Relaxed structures: W2AlSi3

Films of W2AlSi3 with (110) faces were cut to different thicknesses. Each has the bulk's composition, and bare surfaces. Indices refer to the conventional cell of the ordered crystal (P4mm). The in-plane lattice was held at the bulk's, and all atoms relaxed.

The (110) surface of W2AlSi3 (P4mm), 4.6 Å film, relaxed in PBE (VASP):
12
Lattice="8.0972 0 0 0 4.5682 0 0 0 15.2862" pbc="T T F"
Al 1.474 0 6.218
Si 6.66 0 6.217
Si 2.676 2.284 6.499
Si 5.389 2.284 6.479
W 4.105 0 6.619
W 8.036 2.284 6.921
W 8.036 0 8.366
W 4.105 2.284 8.667
Si 2.676 0 8.787
Si 5.389 0 8.807
Al 1.474 2.284 9.068
Si 6.66 2.284 9.069

The (110) surface of W2AlSi3 (P4mm), 6.9 Å film, relaxed in PBE (VASP):
18
Lattice="8.0972 0 0 0 4.5682 0 0 0 17.5725" pbc="T T F"
Al 1.379 0 6.448
Si 6.783 0 6.485
Si 2.713 2.284 6.465
Si 5.356 2.284 6.472
W 7.992 2.284 6.572
W 4.106 0 6.672
Si 2.724 0 8.786
Si 5.421 0 8.786
W 8.009 0 8.786
Al 1.342 2.284 8.786
W 4.087 2.284 8.786
Si 6.779 2.284 8.786
W 4.106 0 10.901
W 7.992 2.284 11
Al 1.379 0 11.125
Si 6.783 0 11.087
Si 2.713 2.284 11.107
Si 5.356 2.284 11.101

The (110) surface of W2AlSi3 (P4mm), 9.1 Å film, relaxed in PBE (VASP):
24
Lattice="8.0972 0 0 0 4.5682 0 0 0 19.8587" pbc="T T F"
Si 2.738 2.284 6.441
Al 1.37 0 6.457
Si 6.78 0 6.522
Si 5.35 2.284 6.473
W 7.978 2.284 6.514
W 4.11 0 6.662
Al 1.35 2.284 8.745
Si 2.717 0 8.8
Si 5.417 0 8.806
W 8.011 0 8.807
W 4.082 2.284 8.789
Si 6.778 2.284 8.753
Al 1.35 0 11.114
W 4.082 0 11.07
Si 6.778 0 11.106
Si 2.717 2.284 11.059
Si 5.417 2.284 11.053
W 8.011 2.284 11.052
W 4.11 2.284 13.197
W 7.978 0 13.344
Si 6.78 2.284 13.337
Si 2.738 0 13.417
Si 5.35 0 13.385
Al 1.37 2.284 13.401
